La4N2SSe2 (C2/m)

The starting structure is a calculated one from the Alexandria database (agm004559309).

We optimised the atoms and lattice with plane-wave r2SCAN in VASP, keeping the symmetry. We then ran the hybrid HSE06 (VASP) on the result. For comparison we relaxed it with PBEsol (Quantum ESPRESSO) and the machine-learned potential PET-OMat-S.

Computing times, on virtual CPUs of a shared Intel Xeon server
Method | k-points | One run
r2SCAN (VASP) | 6×4×6 | not given
PBEsol (Quantum ESPRESSO) | 6×4×6 | 18 min on 8 CPUs
OFR2 (VASP) | 6×4×6 | not given
HSE06 (VASP) | 3×2×3 | not given
PET-OMat-S | n/a | under 1 s on 1 CPU
One run is the wall time to compute the 9-atom cell from scratch, at fixed geometry with those k-points, plus any analysis of its bands, orbitals and charges, which differs between methods.

The formation energy's elemental references include the S8 molecule.

The crystal is monoclinic (C2/m). Its primitive cell in extended XYZ format, in Å:
9
Lattice="0 4.0775 0 -2.5703 0 6.9704 7.7787 -2.0388 0.0384" pbc="T T T"
N 5.052 0 0.152
N 0.156 2.039 6.857
S 0 0 0
Se 0.601 0 3.757
Se 4.608 2.039 3.252
La 2.877 0 1.204
La 2.332 2.039 5.805
La 6.583 0 1.73
La -1.375 2.039 5.279

Property | Method and value
Band gap (eV) | r2SCAN gives 1.18, HSE06 gives 1.65, PBEsol gives 0.66
Formation energy (eV/atom) | r2SCAN gives −2.180, PBEsol gives −1.925, PET-OMat-S gives −1.902
Volume per atom (Å³) | r2SCAN gives 24.61, PBEsol gives 23.50, PET-OMat-S gives 24.70
Bulk modulus (GPa) | PET-OMat-S gives 52
Harmonic-mean hole mass (m_e) | r2SCAN gives 0.66
Shear modulus (GPa) | PET-OMat-S gives 24
Debye temperature from elasticity (K) | PET-OMat-S gives 235
Highest TO phonon at Γ (cm⁻¹) | PET-OMat-S gives 550

In r2SCAN the gap is direct; the valence edge is mainly N p and Se p; the conduction edge is mainly La d.

At 0 K, PBEsol in the program VASP finds no imaginary vibration at the zone centre.